Relaxed structures: Ba2AgAu4Sb3

In Ba2AgAu4Sb3, a fraction x of the Ag atoms was replaced by Cu. Every composition used one cell of 20 atoms with 2 of these sites, and the atoms and the lattice relaxed.

Ba2AgAu4Sb3 (P-4m2), relaxed in r2SCAN (VASP):
{"group": "P-4m2", "cell": {"a": 4.828, "c": 11.148}, "sites": [["Ag", "1a", 0, 0, 0], ["Au", "1c", 0.5, 0.5, 0.5], ["Au", "1d", 0, 0, 0.5], ["Au", "2g", 0, 0.5, 0.8747], ["Ba", "2g", 0, 0.5, 0.2536], ["Sb", "1b", 0.5, 0.5, 0], ["Sb", "2g", 0, 0.5, 0.6312]]}

Ba2AgAu4Sb3 (P-4m2), relaxed in PBEsol (VASP):
{"group": "P-4m2", "cell": {"a": 4.759, "c": 11.068}, "sites": [["Ag", "1a", 0, 0, 0], ["Au", "1c", 0.5, 0.5, 0.5], ["Au", "1d", 0, 0, 0.5], ["Au", "2g", 0, 0.5, 0.8742], ["Ba", "2g", 0, 0.5, 0.2517], ["Sb", "1b", 0.5, 0.5, 0], ["Sb", "2g", 0, 0.5, 0.6316]]}

Ba4CuAgAu8Sb6 (I-42m), relaxed in PBEsol (VASP):
{"group": "I-42m", "cell": {"a": 6.709, "c": 21.956}, "sites": [["Ag", "2b", 0, 0, 0.5], ["Au", "4d", 0, 0.5, 0.25], ["Au", "4e", 0, 0, 0.2505], ["Au", "8i", 0.2393, 0.2393, 0.06], ["Ba", "8i", 0.2494, 0.2494, 0.3751], ["Cu", "2a", 0, 0, 0], ["Sb", "4c", 0, 0.5, 0], ["Sb", "8i", 0.2491, 0.2491, 0.1831]]}

Ba2CuAu4Sb3 (P-4m2), relaxed in r2SCAN (VASP):
{"group": "P-4m2", "cell": {"a": 4.787, "c": 11.021}, "sites": [["Au", "1c", 0.5, 0.5, 0.5], ["Au", "1d", 0, 0, 0.5], ["Au", "2g", 0, 0.5, 0.8855], ["Ba", "2g", 0, 0.5, 0.2493], ["Cu", "1a", 0, 0, 0], ["Sb", "1b", 0.5, 0.5, 0], ["Sb", "2g", 0, 0.5, 0.6352]]}

Ba2CuAu4Sb3 (P-4m2), relaxed in PBEsol (VASP):
{"group": "P-4m2", "cell": {"a": 4.724, "c": 10.928}, "sites": [["Au", "1c", 0.5, 0.5, 0.5], ["Au", "1d", 0, 0, 0.5], ["Au", "2g", 0, 0.5, 0.8841], ["Ba", "2g", 0, 0.5, 0.2475], ["Cu", "1a", 0, 0, 0], ["Sb", "1b", 0.5, 0.5, 0], ["Sb", "2g", 0, 0.5, 0.6354]]}
